Relaxed structures: InGaSb2

Superlattices of InGaSb2 and InAlSb2 were built with (10-10) interfaces. Each has n planes of Ga and then n of Al, and n was varied. Indices refer to the conventional cell of the ordered crystal (R3m). On the cubic axes of the simpler crystal in which Ga and In aren't told apart, (10-10) is of the type {211}. Each stands free: its atoms and lattice relaxed, so the two kinds of layer share one in-plane lattice. The two pure crystals are given unstrained, in the same structure.

In2AlGaSb4 (Pm), 1 + 1 superlattice, relaxed in r2SCAN (VASP):
{"group": "Pm", "cell": {"a": 7.779, "b": 4.497, "c": 7.789, "beta": 109.31}, "sites": [["Al", "1a", 0.9995, 0, 0.9989], ["Ga", "1b", 0.4992, 0.5, 0.0002], ["In", "1a", 0.5007, 0, 0.5021], ["In", "1b", 0.0012, 0.5, 0.5014], ["Sb", "1a", 0.121, 0, 0.3612], ["Sb", "1a", 0.6281, 0, 0.8876], ["Sb", "1b", 0.1294, 0.5, 0.8869], ["Sb", "1b", 0.621, 0.5, 0.3617]]}

In2AlGaSb4 (Pm), 1 + 1 superlattice, relaxed in PBEsol (VASP):
{"group": "Pm", "cell": {"a": 7.74, "b": 4.48, "c": 7.763, "beta": 109.22}, "sites": [["Al", "1a", 0.9991, 0, 0.9985], ["Ga", "1b", 0.4995, 0.5, 0.9995], ["In", "1a", 0.5012, 0, 0.5029], ["In", "1b", 0.0011, 0.5, 0.5024], ["Sb", "1a", 0.1211, 0, 0.3614], ["Sb", "1a", 0.6275, 0, 0.8873], ["Sb", "1b", 0.1298, 0.5, 0.8868], ["Sb", "1b", 0.6207, 0.5, 0.3612]]}

In2AlGaSb4 (Pm), 2 + 2 superlattice, relaxed in r2SCAN (VASP):
{"group": "Pm", "cell": {"a": 9.01, "b": 4.499, "c": 12.691, "beta": 90.1}, "sites": [["Al", "1a", 0.9988, 0, 0.9999], ["Al", "1b", 0.2498, 0.5, 0.2509], ["Ga", "1a", 0.5007, 0, 0.5004], ["Ga", "1b", 0.7491, 0.5, 0.7494], ["In", "1a", 0.0012, 0, 0.5], ["In", "1a", 0.5015, 0, 0.999], ["In", "1b", 0.2516, 0.5, 0.7493], ["In", "1b", 0.7506, 0.5, 0.2496], ["Sb", "1a", 0.2411, 0, 0.8795], ["Sb", "1a", 0.259, 0, 0.3719], ["Sb", "1a", 0.7413, 0, 0.3796], ["Sb", "1a", 0.7573, 0, 0.8698], ["Sb", "1b", 0.0078, 0.5, 0.121], ["Sb", "1b", 0.491, 0.5, 0.1293], ["Sb", "1b", 0.5084, 0.5, 0.6206], ["Sb", "1b", 0.9909, 0.5, 0.6299]]}

In2AlGaSb4 (Pm), 2 + 2 superlattice, relaxed in PBEsol (VASP):
{"group": "Pm", "cell": {"a": 8.981, "b": 4.485, "c": 12.621, "beta": 90.16}, "sites": [["Al", "1a", 0.9983, 0, 0], ["Al", "1b", 0.2496, 0.5, 0.2511], ["Ga", "1a", 0.5006, 0, 0.5009], ["Ga", "1b", 0.7487, 0.5, 0.7496], ["In", "1a", 0.0016, 0, 0.4997], ["In", "1a", 0.502, 0, 0.9987], ["In", "1b", 0.2519, 0.5, 0.749], ["In", "1b", 0.7509, 0.5, 0.2495], ["Sb", "1a", 0.2411, 0, 0.8793], ["Sb", "1a", 0.2593, 0, 0.3723], ["Sb", "1a", 0.7411, 0, 0.3797], ["Sb", "1a", 0.7571, 0, 0.8694], ["Sb", "1b", 0.0075, 0.5, 0.1212], ["Sb", "1b", 0.4912, 0.5, 0.129], ["Sb", "1b", 0.5084, 0.5, 0.6206], ["Sb", "1b", 0.9906, 0.5, 0.6298]]}

InAlSb2 (R3m), relaxed in r2SCAN (VASP):
{"group": "R3m", "cell": {"a": 4.501, "c": 22.068}, "sites": [["Al", "3a", 0, 0, 0.9997], ["In", "3a", 0, 0, 0.5006], ["Sb", "3a", 0, 0, 0.1206], ["Sb", "3a", 0, 0, 0.6291]]}
